Relaxed structures: Na2PtC2

One point defect at a time was put into Na2PtC2: C vacancy; Na interstitial; Cu interstitial. The perfect cell has 30 atoms. Its lattice was held, and the atoms relaxed.

Na2PtC2 (P-3m1), relaxed in r2SCAN+rVV10:
{"group": "P-3m1", "cell": {"a": 4.445, "c": 5.182}, "sites": [["C", "2c", 0, 0, 0.1216], ["Na", "2d", "1/3", "2/3", 0.7739], ["Pt", "1b", 0, 0, 0.5]]}

A neutral C vacancy in Na2PtC2 (P-3m1), 30-atom cell, spin-polarized, relaxed in r2SCAN:
{"group": "P31m", "cell": {"a": 7.772, "c": 10.369}, "sites": [["C", "1a", 0, 0, 0.0698], ["C", "1a", 0, 0, 0.4661], ["C", "1a", 0, 0, 0.9463], ["C", "2b", "1/3", "2/3", 0.0557], ["C", "2b", "1/3", "2/3", 0.4342], ["C", "2b", "1/3", "2/3", 0.5558], ["C", "2b", "1/3", "2/3", 0.9341], ["Na", "3c", 0, 0.3398, 0.885], ["Na", "3c", 0, 0.3407, 0.3861], ["Na", "3c", 0, 0.6718, 0.1187], ["Na", "3c", 0, 0.6785, 0.6043], ["Pt", "1a", 0, 0, 0.2776], ["Pt", "1a", 0, 0, 0.758], ["Pt", "2b", "1/3", "2/3", 0.2451], ["Pt", "2b", "1/3", "2/3", 0.7444]]}

A neutral C vacancy in Na2PtC2 (P-3m1), 30-atom cell, spin-polarized, relaxed in PBE:
{"group": "P31m", "cell": {"a": 7.909, "c": 10.411}, "sites": [["C", "1a", 0, 0, 0.0753], ["C", "1a", 0, 0, 0.4669], ["C", "1a", 0, 0, 0.9515], ["C", "2b", "1/3", "2/3", 0.0542], ["C", "2b", "1/3", "2/3", 0.4324], ["C", "2b", "1/3", "2/3", 0.5544], ["C", "2b", "1/3", "2/3", 0.9323], ["Na", "3c", 0, 0.343, 0.8837], ["Na", "3c", 0, 0.343, 0.3849], ["Na", "3c", 0, 0.6726, 0.1201], ["Na", "3c", 0, 0.6803, 0.6051], ["Pt", "1a", 0, 0, 0.2809], ["Pt", "1a", 0, 0, 0.7644], ["Pt", "2b", "1/3", "2/3", 0.2434], ["Pt", "2b", "1/3", "2/3", 0.7428]]}

A neutral C vacancy in Na2PtC2 (P-3m1), 30-atom cell, spin-polarized, relaxed in r2SCAN+rVV10:
{"group": "P31m", "cell": {"a": 7.699, "c": 10.363}, "sites": [["C", "1a", 0, 0, 0.0687], ["C", "1a", 0, 0, 0.4658], ["C", "1a", 0, 0, 0.9451], ["C", "2b", "1/3", "2/3", 0.0562], ["C", "2b", "1/3", "2/3", 0.4346], ["C", "2b", "1/3", "2/3", 0.5563], ["C", "2b", "1/3", "2/3", 0.9345], ["Na", "3c", 0, 0.3389, 0.8858], ["Na", "3c", 0, 0.3404, 0.3871], ["Na", "3c", 0, 0.6714, 0.1177], ["Na", "3c", 0, 0.6785, 0.6035], ["Pt", "1a", 0, 0, 0.2767], ["Pt", "1a", 0, 0, 0.7564], ["Pt", "2b", "1/3", "2/3", 0.2455], ["Pt", "2b", "1/3", "2/3", 0.7449]]}

A neutral Na interstitial in Na2PtC2 (P-3m1), 30-atom cell, relaxed in r2SCAN:
{"group": "P31m", "cell": {"a": 7.772, "c": 10.369}, "sites": [["C", "3c", 0, 0.6664, 0.063], ["C", "3c", 0, 0.6698, 0.941], ["C", "3c", 0, 0.6765, 0.4407], ["C", "3c", 0, 0.6835, 0.5629], ["Na", "1a", 0, 0, 0.3447], ["Na", "1a", 0, 0, 0.622], ["Na", "1a", 0, 0, 0.9227], ["Na", "2b", "1/3", "2/3", 0.3773], ["Na", "2b", "1/3", "2/3", 0.8858], ["Na", "3c", 0, 0.3386, 0.1147], ["Na", "3c", 0, 0.3662, 0.6131], ["Pt", "3c", 0, 0.6664, 0.2516], ["Pt", "3c", 0, 0.681, 0.7527]]}

A neutral Na interstitial in Na2PtC2 (P-3m1), 30-atom cell, relaxed in PBE:
{"group": "P31m", "cell": {"a": 7.909, "c": 10.411}, "sites": [["C", "3c", 0, 0.6668, 0.0632], ["C", "3c", 0, 0.6707, 0.9409], ["C", "3c", 0, 0.6763, 0.4406], ["C", "3c", 0, 0.6838, 0.563], ["Na", "1a", 0, 0, 0.3412], ["Na", "1a", 0, 0, 0.6205], ["Na", "1a", 0, 0, 0.9229], ["Na", "2b", "1/3", "2/3", 0.3757], ["Na", "2b", "1/3", "2/3", 0.884], ["Na", "3c", 0, 0.3393, 0.116], ["Na", "3c", 0, 0.367, 0.6153], ["Pt", "3c", 0, 0.6665, 0.2517], ["Pt", "3c", 0, 0.682, 0.7528]]}

A neutral Na interstitial in Na2PtC2 (P-3m1), 30-atom cell, relaxed in r2SCAN+rVV10:
{"group": "P31m", "cell": {"a": 7.699, "c": 10.363}, "sites": [["C", "3c", 0, 0.6657, 0.063], ["C", "3c", 0, 0.6693, 0.941], ["C", "3c", 0, 0.6761, 0.4406], ["C", "3c", 0, 0.6831, 0.5629], ["Na", "1a", 0, 0, 0.3459], ["Na", "1a", 0, 0, 0.6216], ["Na", "1a", 0, 0, 0.9222], ["Na", "2b", "1/3", "2/3", 0.379], ["Na", "2b", "1/3", "2/3", 0.8869], ["Na", "3c", 0, 0.3377, 0.1138], ["Na", "3c", 0, 0.3656, 0.6122], ["Pt", "3c", 0, 0.6657, 0.2516], ["Pt", "3c", 0, 0.6805, 0.7527]]}

A neutral Cu interstitial in Na2PtC2 (P-3m1), 30-atom cell, relaxed in r2SCAN:
{"group": "P31m", "cell": {"a": 7.772, "c": 10.369}, "sites": [["C", "3c", 0, 0.6675, 0.0605], ["C", "3c", 0, 0.6726, 0.9385], ["C", "3c", 0, 0.6791, 0.4386], ["C", "3c", 0, 0.6995, 0.56], ["Cu", "1a", 0, 0, 0.66], ["Na", "1a", 0, 0, 0.3765], ["Na", "1a", 0, 0, 0.9356], ["Na", "2b", "1/3", "2/3", 0.3716], ["Na", "2b", "1/3", "2/3", 0.8792], ["Na", "3c", 0, 0.3397, 0.1151], ["Na", "3c", 0, 0.3692, 0.6075], ["Pt", "3c", 0, 0.6691, 0.2497], ["Pt", "3c", 0, 0.6968, 0.7504]]}

A neutral Cu interstitial in Na2PtC2 (P-3m1), 30-atom cell, relaxed in PBE:
{"group": "P31m", "cell": {"a": 7.909, "c": 10.411}, "sites": [["C", "3c", 0, 0.6706, 0.0589], ["C", "3c", 0, 0.6731, 0.9366], ["C", "3c", 0, 0.6752, 0.4364], ["C", "3c", 0, 0.6876, 0.5585], ["Cu", "1a", 0, 0, 0.6818], ["Na", "1a", 0, 0, 0.384], ["Na", "1a", 0, 0, 0.9478], ["Na", "2b", "1/3", "2/3", 0.3708], ["Na", "2b", "1/3", "2/3", 0.8761], ["Na", "3c", 0, 0.3437, 0.1167], ["Na", "3c", 0, 0.3612, 0.6062], ["Pt", "3c", 0, 0.6714, 0.2477], ["Pt", "3c", 0, 0.6911, 0.7482]]}

A neutral Cu interstitial in Na2PtC2 (P-3m1), 30-atom cell, relaxed in r2SCAN+rVV10:
{"group": "P31m", "cell": {"a": 7.699, "c": 10.363}, "sites": [["C", "3c", 0, 0.6659, 0.0613], ["C", "3c", 0, 0.6722, 0.9392], ["C", "3c", 0, 0.6806, 0.4394], ["C", "3c", 0, 0.7053, 0.5606], ["Cu", "1a", 0, 0, 0.6497], ["Na", "1a", 0, 0, 0.3724], ["Na", "1a", 0, 0, 0.9329], ["Na", "2b", "1/3", "2/3", 0.373], ["Na", "2b", "1/3", "2/3", 0.8802], ["Na", "3c", 0, 0.3382, 0.1141], ["Na", "3c", 0, 0.3729, 0.608], ["Pt", "3c", 0, 0.6678, 0.2505], ["Pt", "3c", 0, 0.6994, 0.7514]]}
